Trigonal BaSrI2Cl2 from first principles

This crystal was built from BaSrCl4 (R-3m) by replacing 50% of the Cl by I in an ordered pattern.

How was it computed?
We optimised the atoms and lattice with plane-wave r2SCAN in our DFT code, keeping the symmetry. For comparison we relaxed it with the hybrid HSE06 (our DFT code) and PBEsol (our DFT code).

Computing times, on virtual CPUs of a shared AMD EPYC server
Method | k-points | One run
r2SCAN (our DFT code) | 6×6×6 | 64 s on 1 CPU
PBEsol (our DFT code) | 6×6×6 | 45 s on 1 CPU
r2SCAN+D3(BJ)-ATM (our DFT code) | 6×6×6 | 36 s on 1 CPU
HSE06 (our DFT code) | 3×3×3 | 52 s on 1 CPU
HSE12 (our DFT code) | 3×3×3 | 61 s on 1 CPU
One run is the wall time to compute the 6-atom cell from scratch, at fixed geometry with those k-points, plus any analysis of its bands, orbitals and charges, which differs between methods. Semilocal runs correct the energies, forces and stresses of HSE06 (our DFT code) and HSE12 (our DFT code) for a coarse k-mesh, and a single run's time leaves them out.

A machine-learned potential finds that this structure, once disturbed, distorts and gains at least 61 meV per atom. Spin-orbit coupling is left out of the properties listed below, though the crystal holds I. The formation energy's elemental references include the I2 molecule. The HSE06 k-mesh is coarse, which can put its gap about 0.05 eV off.

Where are the atoms?
data_BaSrI2Cl2
_symmetry_space_group_name_H-M 'R3m'
_symmetry_Int_Tables_number 160
_cell_length_a 5.618
_cell_length_b 5.618
_cell_length_c 25.497
_cell_angle_alpha 90
_cell_angle_beta 90
_cell_angle_gamma 120
loop_
_atom_site_label
_atom_site_fract_x
_atom_site_fract_y
_atom_site_fract_z
Cl1 0 0 0.8725
I1 0 0 0.1333
I2 0 0 0.6235
Cl2 0 0 0.3776
Sr1 0 0 0.495
Ba1 0 0 0.998

What does the calculation predict?
Band gap (eV): r2SCAN gives 4.82, HSE06 gives 5.47, PBEsol gives 4.24
Formation energy (eV/atom): r2SCAN gives −2.442, HSE06 gives −2.294, PBEsol gives −2.200
Volume per atom (Å³): r2SCAN gives 38.71, HSE06 gives 38.85, PBEsol gives 36.86
Mean static permittivity: r2SCAN gives 10.7, PBEsol gives 11.3

In r2SCAN the gap is direct; the valence edge is mainly Cl p and I p; the conduction edge is mainly Ba d and Sr d. The cohesive energies that follow leave out zero-point motion and spin-orbit coupling. Auxiliary-field quantum Monte Carlo (AFQMC, in our DFT code with VASP) gives a cohesive energy of 3.88 ± 0.10 eV/atom at the r2SCAN geometry, while PBEsol gives 3.80, r2SCAN gives 3.85, Hartree-Fock gives 2.96 and the RPA on Hartree-Fock's orbitals gives 3.73.

What is known of its stability?
At 0 K, r2SCAN finds no imaginary vibration at the zone centre, though PBEsol finds it unstable against strain.